Triclinic VCo6PO12 from first principles

The starting structure is that of BiMn6PO12 (F-43m), with Bi replaced by V, and Mn replaced by Co.

Method
VASP relaxed the atoms and the lattice in PBE+U, with PBE PAW potentials (O, P, V_pv, Co), a 520 eV cutoff, Gaussian smearing of 0.05 eV, U = 3.25 eV on V d, U = 3.32 eV on Co d and 4×4×4 k-points along the computed cell's own vectors. r2SCAN was run once at that geometry, with no U, from the same starting spins. The spins are collinear and spin–orbit coupling is left out, so no moment has an orbital part. An atom's moment is the part within a sphere round it, so the atoms' moments needn't add up to the cell's. In a test, such moments on V to Ni lay typically 0.2 to 0.4 μB from measured ordered moments. In a test, a search of spin orders like the one below ended with antiparallel spins for three in four known antiferromagnets, and with parallel ones for seven in eight ferromagnets.

Computing times, on virtual CPUs of a shared server
Method | k-points | Work | Runs | Total CPU time
PBE+U (VASP) | 4×4×4 | 1 cell of 20 atoms, relaxed | 25 | 27 h
r2SCAN (VASP) | 4×4×4 | 1 cell of 20 atoms, fixed geometry | 1 | 2.2 h
A total includes any relaxation, mostly from another method's geometry, and further runs for band edges, spin states, other properties or references, whose cells and meshes can differ.

The relaxed crystal lies within 0.1 Å of the higher symmetry F-43m. In a test of crystals so near a higher symmetry, about one in twenty had stopped over 1 meV per atom short of its minimum. In a metal, r2SCAN tends to overstate moments. The PBE+U formation energy is against the pure elements, each relaxed by the same method but with no U on V or Co. It includes the fitted corrections of Wang et al. (2021) that the Materials Project uses: −0.687 eV for each O, −1.700 eV for each V and −1.638 eV for each Co. In a test on known compounds, such values lay typically 0.05 eV per atom from measured enthalpies, and over 0.18 in one case of ten. It doesn't show whether the crystal is stable against other compounds.

Structure
The crystal is triclinic (P1). Its 20-atom cell in JSON:
{"lattice_angstrom": [[-0.0095, 4.6903, 4.6903], [4.6701, 0.0106, 4.6702], [4.6741, 4.6742, 0.0066]], "species": ["O", "O", "O", "O", "O", "O", "O", "O", "O", "O", "O", "O", "P", "V", "Co", "Co", "Co", "Co", "Co", "Co"], "fractional": [[0.606, 0.134, 0.131], [0.1243, 0.1357, 0.1334], [0.1294, 0.6006, 0.1353], [0.127, 0.1369, 0.6029], [0.4179, 0.8573, 0.8602], [0.8611, 0.8566, 0.8588], [0.8577, 0.4264, 0.8564], [0.8592, 0.8562, 0.4242], [0.784, 0.4064, 0.4049], [0.4081, 0.4032, 0.4021], [0.4026, 0.7839, 0.4064], [0.4053, 0.4006, 0.7845], [0.4998, 0.4988, 0.4995], [0.9977, 0.0005, 0.0004], [0.4953, 0.0043, 0.4972], [0.4964, 0.4973, 0.0038], [0.4942, 0.0053, 0.0022], [0.999, 0.498, 0.0035], [0.9994, 0.0036, 0.4981], [0.9987, 0.4987, 0.4979]]}

Spin moments in μB, in the same order of atoms:
PBE+U: −0.10 −0.10 −0.12 −0.11 −0.10 −0.10 −0.11 −0.10 0.10 0.09 0.08 0.09 0.01 1.98 2.41 2.34 2.49 2.30 2.35 2.27
r2SCAN: 0.00 0.00 −0.01 0.00 0.00 0.00 0.00 0.00 0.10 0.10 0.10 0.10 0.00 1.92 2.26 2.21 2.33 2.18 2.21 2.16

Results
Property | Method and value
Net spin moment of the 20-atom cell | PBE+U gives 16.00 μB, r2SCAN gives 16.00 μB
Formation energy | PBE+U gives −1.677 eV/atom
Volume | PBE+U gives 10.23 Å³ per atom

In PBE+U the state given has parallel spins, and no gap or one of under 0.1 eV. Its spins started with sizes of 3 μB on V and 4 μB on Co. The crystal was first relaxed from a start with parallel spins, and two other patterns of signs were then tried at that geometry. The first state was taken further. The nearest other had antiparallel spins that don't cancel, with a net moment of 12.00 μB for this cell, and lay 5 meV per atom of Co or V above it. So small a difference leaves the true order open. While the symmetry was kept, the lowest of these states had partly filled d levels and no gap. So it was relaxed again with no symmetry, which lets the d orbitals fill otherwise. That lowered it by 19 meV per atom, and gave the structure and values here. The orders weren't compared again. Any distortions of under 0.02 Å were then averaged out. The crystal started in the space group F-43m and ended in P1. That change may belong to this one state at 0 K, and need not be seen in a sample.